Tetragonal Sc8Ru2LiZn from first principles

Sc8Ru2LiZn was derived from Sc4RuZn (P4/mmm) by replacing 50% of the Zn by Cu in an ordered pattern, then replacing Cu by Li.

How was it computed?
The geometry is from PBEsol (VASP, 520 eV cutoff) under symmetry constraints. Values from the machine-learned potential PET-OMat-S follow a separate relaxation.

Computing times, on virtual CPUs of a shared Intel Xeon server
Method | k-points | One run
PBEsol (VASP) | 6×6×6 | 90 s on 8 CPUs
PET-OMat-S | n/a | under 1 s on 1 CPU
One run is the wall time to compute the 12-atom cell from scratch, at fixed geometry with those k-points, plus any analysis of its bands, orbitals and charges, which differs between methods.

The density of states is a broadened average over interpolated bands, and can be 20% or more from the value at the Fermi level itself.

Where are the atoms?
The crystal is tetragonal (I4/mmm). Its primitive cell in extended XYZ format, in Å:
12
Lattice="-3.2264 3.2264 0 -3.2264 -3.2264 0 3.2264 0 11.3681" pbc="T T T"
Sc 0 0 3.974
Sc -3.226 0 3.974
Sc 0 0 7.394
Sc -3.226 0 7.394
Sc -1.613 -1.613 1.509
Sc -1.613 1.613 1.498
Sc -1.613 -1.613 9.859
Sc -1.613 1.613 9.87
Li -1.613 -1.613 5.684
Zn -1.613 1.613 5.684
Ru 0 0 0
Ru -3.226 0 0

What is known of its stability?
At 0 K, PET-OMat-S finds no imaginary vibration in a supercell of 48 atoms.

What does the calculation predict?
Property | Method and value
Formation energy (eV/atom) | PBEsol gives −0.230, PET-OMat-S gives −0.232
Volume per atom (Å³) | PBEsol gives 19.72, PET-OMat-S gives 20.46
Bulk modulus (GPa) | PET-OMat-S gives 68
Density of states within 0.4 eV of E_F (states/eV per atom) | PBEsol gives 1.09

It has no band gap in PBEsol, and the states at the Fermi level are mainly Sc d.